Relaxed structures: MoS2

Hydrostatic pressure was applied to MoS2. The atoms and the lattice relaxed at each pressure.

MoS2 (P-3m1), unstable to distortion according to a learned potential, relaxed in r2SCAN+D3(BJ) (VASP):
{"group": "P-3m1", "cell": {"a": 3.215, "c": 5.914}, "sites": [["Mo", "1a", 0, 0, 0], ["S", "2d", "1/3", "2/3", 0.2612]]}

MoS2 (P-3m1), unstable to distortion according to a learned potential, relaxed in rev-vdW-DF2 (VASP):
{"group": "P-3m1", "cell": {"a": 3.188, "c": 5.976}, "sites": [["Mo", "1a", 0, 0, 0], ["S", "2d", "1/3", "2/3", 0.2645]]}

MoS2 (P-3m1), unstable to distortion according to a learned potential, relaxed in HSE06+D3(BJ) (VASP):
{"group": "P-3m1", "cell": {"a": 3.127, "c": 5.81}, "sites": [["Mo", "1a", 0, 0, 0], ["S", "2d", "1/3", "2/3", 0.269]]}

MoS2 (P-3m1), at 1 GPa, relaxed in r2SCAN+D3(BJ) (VASP):
{"group": "P-3m1", "cell": {"a": 3.207, "c": 5.82}, "sites": [["Mo", "1a", 0, 0, 0], ["S", "2d", "1/3", "2/3", 0.2653]]}

MoS2 (P-3m1), at 1 GPa, relaxed in rev-vdW-DF2 (VASP):
{"group": "P-3m1", "cell": {"a": 3.182, "c": 5.876}, "sites": [["Mo", "1a", 0, 0, 0], ["S", "2d", "1/3", "2/3", 0.2687]]}

MoS2 (P-3m1), at 1 GPa, relaxed in HSE06+D3(BJ) (VASP):
{"group": "P-3m1", "cell": {"a": 3.123, "c": 5.719}, "sites": [["Mo", "1a", 0, 0, 0], ["S", "2d", "1/3", "2/3", 0.2728]]}

MoS2 (P-3m1), at 2 GPa, relaxed in r2SCAN+D3(BJ) (VASP):
{"group": "P-3m1", "cell": {"a": 3.2, "c": 5.748}, "sites": [["Mo", "1a", 0, 0, 0], ["S", "2d", "1/3", "2/3", 0.2686]]}

MoS2 (P-3m1), at 2 GPa, relaxed in rev-vdW-DF2 (VASP):
{"group": "P-3m1", "cell": {"a": 3.177, "c": 5.795}, "sites": [["Mo", "1a", 0, 0, 0], ["S", "2d", "1/3", "2/3", 0.2722]]}

MoS2 (P-3m1), at 2 GPa, relaxed in HSE06+D3(BJ) (VASP):
{"group": "P-3m1", "cell": {"a": 3.119, "c": 5.64}, "sites": [["Mo", "1a", 0, 0, 0], ["S", "2d", "1/3", "2/3", 0.2762]]}

MoS2 (P-3m1), at 4 GPa, relaxed in r2SCAN+D3(BJ) (VASP):
{"group": "P-3m1", "cell": {"a": 3.186, "c": 5.635}, "sites": [["Mo", "1a", 0, 0, 0], ["S", "2d", "1/3", "2/3", 0.2739]]}

MoS2 (P-3m1), at 4 GPa, relaxed in rev-vdW-DF2 (VASP):
{"group": "P-3m1", "cell": {"a": 3.166, "c": 5.672}, "sites": [["Mo", "1a", 0, 0, 0], ["S", "2d", "1/3", "2/3", 0.2777]]}

MoS2 (P-3m1), at 4 GPa, relaxed in HSE06+D3(BJ) (VASP):
{"group": "P-3m1", "cell": {"a": 3.112, "c": 5.508}, "sites": [["Mo", "1a", 0, 0, 0], ["S", "2d", "1/3", "2/3", 0.2821]]}
